Relaxed structures: Ga2GeTe

In Ga2GeTe, a fraction x of the Te atoms was replaced by Se. Every composition used one cell of 8 atoms with 2 of these sites, and the atoms and the lattice relaxed.

Ga2GeTe (I-42d), relaxed in PBEsol+D3 (GPAW):
{"group": "I-42d", "cell": {"a": 5.91, "c": 11.874}, "sites": [["Ga", "8d", 0.2082, 0.75, 0.125], ["Ge", "4a", 0, 0, 0], ["Te", "4b", 0, 0, 0.5]]}

Ga2GeTe (I-42d), relaxed in MS-PBEl (VASP):
{"group": "I-42d", "cell": {"a": 5.984, "c": 12.028}, "sites": [["Ga", "8d", 0.207, 0.75, 0.125], ["Ge", "4a", 0, 0, 0], ["Te", "4b", 0, 0, 0.5]]}

Ga2GeTe (I-42d), relaxed in HSEsol+SOC (our DFT code):
{"group": "I-42d", "cell": {"a": 5.915, "c": 11.849}, "sites": [["Ga", "8d", 0.2069, 0.75, 0.125], ["Ge", "4a", 0, 0, 0], ["Te", "4b", 0, 0, 0.5]]}

Ga4Ge2TeSe (I-4), relaxed in PBEsol (our DFT code):
{"group": "I-4", "cell": {"a": 5.833, "c": 11.723}, "sites": [["Ga", "8g", 0.2189, 0.7612, 0.129], ["Ge", "2a", 0, 0, 0], ["Ge", "2c", 0, 0.5, 0.25], ["Se", "2d", 0, 0.5, 0.75], ["Te", "2b", 0, 0, 0.5]]}

Ga4Ge2TeSe (I-4), relaxed in r2SCAN (our DFT code):
{"group": "I-4", "cell": {"a": 5.849, "c": 11.752}, "sites": [["Ga", "8g", 0.2171, 0.7608, 0.1289], ["Ge", "2a", 0, 0, 0], ["Ge", "2c", 0, 0.5, 0.25], ["Se", "2d", 0, 0.5, 0.75], ["Te", "2b", 0, 0, 0.5]]}

Ga4Ge2TeSe (I-4), relaxed in PBEsol+D3 (GPAW):
{"group": "I-4", "cell": {"a": 5.808, "c": 11.691}, "sites": [["Ga", "8g", 0.2198, 0.7612, 0.129], ["Ge", "2a", 0, 0, 0], ["Ge", "2c", 0, 0.5, 0.25], ["Se", "2d", 0, 0.5, 0.75], ["Te", "2b", 0, 0, 0.5]]}

Ga4Ge2TeSe (I-4), relaxed in MS-PBEl (VASP):
{"group": "I-4", "cell": {"a": 5.908, "c": 11.779}, "sites": [["Ga", "8g", 0.2177, 0.7609, 0.1287], ["Ge", "2a", 0, 0, 0], ["Ge", "2c", 0, 0.5, 0.25], ["Se", "2d", 0, 0.5, 0.75], ["Te", "2b", 0, 0, 0.5]]}

Ga4Ge2TeSe (I-4), relaxed in HSEsol+SOC (our DFT code):
{"group": "I-4", "cell": {"a": 5.804, "c": 11.667}, "sites": [["Ga", "8g", 0.2188, 0.7611, 0.129], ["Ge", "2a", 0, 0, 0], ["Ge", "2c", 0, 0.5, 0.25], ["Se", "2d", 0, 0.5, 0.75], ["Te", "2b", 0, 0, 0.5]]}

Ga4Ge2TeSe (I-4), relaxed in LDA (CP2K):
{"group": "I-4", "cell": {"a": 5.778, "c": 11.611}, "sites": [["Ga", "8g", 0.2181, 0.7613, 0.129], ["Ge", "2a", 0, 0, 0], ["Ge", "2c", 0, 0.5, 0.25], ["Se", "2d", 0, 0.5, 0.75], ["Te", "2b", 0, 0, 0.5]]}

Ga2GeSe (I-42d), relaxed in PBEsol+D3 (GPAW):
{"group": "I-42d", "cell": {"a": 5.698, "c": 11.531}, "sites": [["Ga", "8d", 0.2307, 0.75, 0.125], ["Ge", "4a", 0, 0, 0], ["Se", "4b", 0, 0, 0.5]]}

Ga2GeSe (I-42d), relaxed in MS-PBEl (VASP):
{"group": "I-42d", "cell": {"a": 5.771, "c": 11.678}, "sites": [["Ga", "8d", 0.2268, 0.75, 0.125], ["Ge", "4a", 0, 0, 0], ["Se", "4b", 0, 0, 0.5]]}

Ga2GeSe (I-42d), relaxed in HSEsol+SOC (our DFT code):
{"group": "I-42d", "cell": {"a": 5.688, "c": 11.495}, "sites": [["Ga", "8d", 0.2301, 0.75, 0.125], ["Ge", "4a", 0, 0, 0], ["Se", "4b", 0, 0, 0.5]]}
